Relaxed structures: W2MoC2Si

In W2MoC2Si, every Mo atom was replaced by Ti, V or Nb. Each began in the structure of W2MoC2Si, and the atoms and the lattice relaxed within its symmetry.

W2MoC2Si (Cm), relaxed in r2SCAN+D3(BJ) (our DFT code):
{"group": "Cm", "cell": {"a": 8.081, "b": 2.955, "c": 6.04, "beta": 99.98}, "sites": [["C", "2a", 0.1124, 0.5, 0.2825], ["C", "2a", 0.4377, 0.5, 0.6057], ["Mo", "2a", 0.0178, 0, 0.0159], ["Si", "2a", 0.2891, 0, 0.9367], ["W", "2a", 0.1457, 0.5, 0.6407], ["W", "2a", 0.3305, 0, 0.3517]]}

W2MoC2Si (Cm), relaxed in rev-vdW-DF2 (CP2K):
{"group": "Cm", "cell": {"a": 8.114, "b": 2.966, "c": 6.066, "beta": 99.8}, "sites": [["C", "2a", 0.1126, 0.5, 0.2831], ["C", "2a", 0.4375, 0.5, 0.6047], ["Mo", "2a", 0.0185, 0, 0.0178], ["Si", "2a", 0.2894, 0, 0.9356], ["W", "2a", 0.1448, 0.5, 0.6398], ["W", "2a", 0.3306, 0, 0.3523]]}

W2TiC2Si (Cm), unstable to distortion according to a learned potential, relaxed in r2SCAN+D3(BJ) (our DFT code):
{"group": "Cm", "cell": {"a": 7.542, "b": 2.868, "c": 6.654, "beta": 90.14}, "sites": [["C", "2a", 0.1168, 0.5, 0.6908], ["C", "2a", 0.3944, 0.5, 0.4064], ["Si", "2a", 0.3309, 0, 0.1487], ["Ti", "2a", 0.0538, 0, 0.9223], ["W", "2a", 0.1108, 0.5, 0.3577], ["W", "2a", 0.3266, 0, 0.6407]]}

W2VC2Si (Cm), relaxed in r2SCAN+D3(BJ) (our DFT code):
{"group": "Cm", "cell": {"a": 7.94, "b": 2.888, "c": 6.019, "beta": 97.37}, "sites": [["C", "2a", 0.1133, 0.5, 0.2808], ["C", "2a", 0.427, 0.5, 0.6018], ["Si", "2a", 0.2998, 0, 0.9266], ["V", "2a", 0.0304, 0, 0.0352], ["W", "2a", 0.1353, 0.5, 0.6413], ["W", "2a", 0.3275, 0, 0.3478]]}

W2NbC2Si (Cm), relaxed in r2SCAN+D3(BJ) (our DFT code):
{"group": "Cm", "cell": {"a": 8.321, "b": 2.955, "c": 6.132, "beta": 100.19}, "sites": [["C", "2a", 0.1234, 0.5, 0.2877], ["C", "2a", 0.4377, 0.5, 0.6001], ["Nb", "2a", 0.0213, 0, 0.0244], ["Si", "2a", 0.286, 0, 0.9296], ["W", "2a", 0.1399, 0.5, 0.637], ["W", "2a", 0.3251, 0, 0.3545]]}
